Orthorhombic InMnHfF7 from first principles

The starting structure is that of TlCdHfF7 (Cmcm), with Cd replaced by Mn, and Tl replaced by In.

VASP relaxed the atoms and the lattice in PBE+U, with PBE PAW potentials (F, Mn_pv, In_d, Hf_pv), a 520 eV cutoff, Gaussian smearing of 0.05 eV, U = 3.9 eV on Mn d and 4×4×3 k-points along the computed cell's own vectors. r2SCAN was run once at that geometry, with no U, from the same starting spins. The spins are collinear and spin–orbit coupling is left out, so no moment has an orbital part. An atom's moment is the part within a sphere round it, so the atoms' moments needn't add up to the cell's. In a test, such moments on V to Ni lay typically 0.2 to 0.4 μB from measured ordered moments. In a test, a search of spin orders like the one below ended with antiparallel spins for three in four known antiferromagnets, and with parallel ones for seven in eight ferromagnets.

Computing times, on virtual CPUs of a shared Intel Xeon server
Method | k-points | Work | Runs | Total CPU time
PBE+U (VASP) | 4×4×3 | 1 cell of 20 atoms, relaxed | 3 | 68 min
r2SCAN (VASP) | 4×4×3 | 1 cell of 20 atoms, fixed geometry | 1 | 58 min
A total includes any relaxation, mostly from another method's geometry, and further runs for band edges, spin states, other properties or references, whose cells and meshes can differ.

The PBE+U formation energy is against the pure elements, each relaxed by the same method but with no U on Mn. It includes the fitted corrections of Wang et al. (2021) that the Materials Project uses: −0.462 eV for each F and −1.668 eV for each Mn. In a test on known compounds, such values lay typically 0.05 eV per atom from measured enthalpies, and over 0.18 in one case of ten. It doesn't show whether the crystal is stable against other compounds.

Net spin moment of the 20-atom cell: PBE+U gives 10.00 μB, r2SCAN gives 10.00 μB
Formation energy: PBE+U gives −3.394 eV/atom
Volume: PBE+U gives 15.62 Å³ per atom

In PBE+U the state given has parallel spins, and a gap at the computed k-points. Its spins started with sizes of 5 μB on Mn. The crystal was first relaxed from a start with parallel spins, and one other pattern of signs was then tried at that geometry. The first state is the one given. The other had antiparallel spins that cancel, and lay within 1 meV per atom of Mn of it, above or below. So small a difference leaves the true order open. The relaxation kept the symmetry of the atoms and their starting spins. Any distortions of under 0.02 Å were then averaged out.

The crystal is orthorhombic, Cmcm (No. 63), with a = 6.744 Å, b = 11.104 Å, c = 8.341 Å. These and the sites are of the conventional cell, and the computed one has 20 atoms.

Element | Site | Position | Spin moment in PBE+U (μB) | Spin moment in r2SCAN (μB)
F | 8g | 0.2005, 0.1412, 1/4 | 0.01 | 0.02
F | 4c | 0, 0.5061, 1/4 | 0.02 | 0.02
F | 8f | 0, 0.6966, 0.0083 | 0.02 | 0.02
F | 8g | 0.3194, 0.3452, 1/4 | 0.01 | 0.02
Mn | 4c | 0, 0.3094, 1/4 | 4.70 | 4.65
In | 4a | 0, 0, 0 | 0.00 | 0.00
Hf | 4c | 0, 0.6896, 1/4 | 0.02 | 0.02